Relaxed structures: PtSeTe

One point defect at a time was put into PtSeTe: Se-on-Te antisite; Pt-on-Te antisite; Pt vacancy. The perfect cell has 27 atoms. Its lattice was held, and the atoms relaxed.

A neutral Se-on-Te antisite in PtSeTe (P3m1), 27-atom cell, relaxed in PBEsol (VASP):
{"group": "R3m", "cell": {"a": 11.747, "c": 14.812}, "sites": [["Pt", "9b", 0.2185, 0.1092, 0.5525], ["Pt", "9b", 0.2216, 0.4432, 0.8866], ["Pt", "9b", 0.2222, 0.4444, 0.5526], ["Se", "3a", 0, 0, 0.634], ["Se", "9b", 0.1077, 0.5538, 0.8049], ["Se", "9b", 0.1099, 0.5549, 0.1351], ["Se", "9b", 0.111, 0.2219, 0.8025], ["Te", "3a", 0, 0, 0.3114], ["Te", "3a", 0, 0, 0.9787], ["Te", "18c", 0.0004, 0.3319, 0.6456]]}
